Ta7NbC8 (C2/m)

The starting structure is that of TaC (Fm-3m), with 1/8 of the Ta replaced by Nb in one ordered arrangement.

How was it computed?
We optimised the atoms and lattice with plane-wave PBE, keeping the symmetry. For comparison we relaxed it with the machine-learned potential PET-OMat-S.

Computing times, on virtual CPUs of a shared Intel Xeon (Granite Rapids) server
Method | k-points | One run
PBE | 10×6×10 | 4.4 min on 2 CPUs
r2SCAN+D3(BJ) | 10×6×10 | 2.7 min on 2 CPUs
PET-OMat-S | n/a | under 1 s on 1 CPU
One run is the wall time to compute the 16-atom cell from scratch, at fixed geometry with those k-points, plus any analysis of its bands, orbitals and charges, which differs between methods.

The density of states is a broadened average over interpolated bands, and can be 20% or more from the value at the Fermi level itself. The formation energy's elemental references include diamond-cubic C.

Where are the atoms?
The crystal is monoclinic (C2/m). Its primitive cell in POSCAR format:
Ta7NbC8
1.0
-3.1631 0 0
0 -0.4833 5.4618
1.5816 10.3872 -0.0001
C Nb Ta
8 1 7
Direct
0.9369 0.3101 0.8738
0.4372 0.8146 0.8743
0.5628 0.1854 0.1257
0.6874 0.5624 0.3748
0.8125 0.9374 0.6249
0.0631 0.6899 0.1262
0.1875 0.0626 0.3751
0.3126 0.4376 0.6252
0.5 0.5 0
0.8755 0.6242 0.7511
0.3747 0.1259 0.7493
0.6253 0.8741 0.2507
0.7498 0.251 0.4995
0 0 0
0.1245 0.3758 0.2489
0.2502 0.749 0.5005

What does the calculation predict?
Formation energy (eV/atom): PBE gives −0.657, PET-OMat-S gives −0.626
Volume per atom (Å³): PBE gives 11.22, PET-OMat-S gives 11.25
Bulk modulus (GPa): PBE gives 322, PET-OMat-S gives 315
Density of states within 0.4 eV of E_F (states/eV per atom): PBE gives 0.32
Shear modulus (GPa): PBE gives 216, PET-OMat-S gives 175

It has no band gap in PBE, and the states at the Fermi level are mainly Ta d.

What is known of its stability?
At 0 K, PBE finds no imaginary vibration at the zone centre.